Crystal record: V3NO7 (R3m)

The starting structure is that of Fe3PO7 (R3m), with Fe replaced by V, and P replaced by N.

Method
VASP relaxed the atoms and the lattice in PBE+U, with PBE PAW potentials (N, O, V_pv), a 520 eV cutoff, Gaussian smearing of 0.05 eV, U = 3.25 eV on V d and 5×5×5 k-points along the computed cell's own vectors. r2SCAN was run once at that geometry, with no U, from the same starting spins. The spins are collinear and spin–orbit coupling is left out, so no moment has an orbital part. An atom's moment is the part within a sphere round it, so the atoms' moments needn't add up to the cell's. In a test, such moments on V to Ni lay typically 0.2 to 0.4 μB from measured ordered moments. In a test, a search of spin orders like the one below ended with antiparallel spins for three in four known antiferromagnets, and with parallel ones for seven in eight ferromagnets.

Computing times, on virtual CPUs of a shared Intel Xeon server
Method | k-points | Work | Runs | Total CPU time
PBE+U (VASP) | 5×5×5 | 1 cell of 11 atoms, relaxed | 7 | 1.8 h
r2SCAN (VASP) | 5×5×5 | 1 cell of 11 atoms, fixed geometry | 1 | 7.5 min
A total includes any relaxation, mostly from another method's geometry, and further runs for band edges, spin states, other properties or references, whose cells and meshes can differ.

A machine-learned potential finds that the relaxed structure, once disturbed, distorts and gains about 24 meV per atom or more. The PBE+U formation energy is against the pure elements, each relaxed by the same method but with no U on V. It includes the fitted corrections of Wang et al. (2021) that the Materials Project uses: −0.687 eV for each O and −1.700 eV for each V. In a test on known compounds, such values lay typically 0.05 eV per atom from measured enthalpies, and over 0.18 in one case of ten. It doesn't show whether the crystal is stable against other compounds.

Results
Net spin moment of the 11-atom cell: PBE+U gives 6.00 μB, r2SCAN gives 6.00 μB
Formation energy: PBE+U gives −1.836 eV/atom
Volume: PBE+U gives 12.81 Å³ per atom

In PBE+U the state given has parallel spins, and a gap at the computed k-points. Its spins started with sizes of 3 μB on V. The crystal was first relaxed from a start with parallel spins, and two other patterns of signs were then tried at that geometry. The first state is the one given. The nearest other had antiparallel spins that cancel, and lay 30 meV per atom of V above it. An order that wasn't tried may lie lower. The relaxation kept the symmetry of the atoms and their starting spins. Any distortions of under 0.02 Å were then averaged out.

Structure
The crystal is trigonal (R3m). Its 11-atom cell in fractional coordinates:
a, b, c = 5.3, 5.3, 5.3 Å; α, β, γ = 100.14°, 100.14°, 100.14°
N 0.0805 0.0805 0.0805
O 0.1656 0.8966 0.1656
O 0.8966 0.1656 0.1656
O 0.1656 0.1656 0.8966
O 0.5878 0.2067 0.5878
O 0.7202 0.7202 0.7202
O 0.2067 0.5878 0.5878
O 0.5878 0.5878 0.2067
V 0.8234 0.464 0.464
V 0.464 0.8234 0.464
V 0.464 0.464 0.8234

Spin moments in μB, in the same order of atoms:
PBE+U: 0.02 0.01 0.01 0.01 −0.07 0.03 −0.07 −0.07 1.92 1.92 1.92
r2SCAN: 0.06 0.02 0.02 0.02 −0.09 0.06 −0.09 −0.09 1.88 1.88 1.88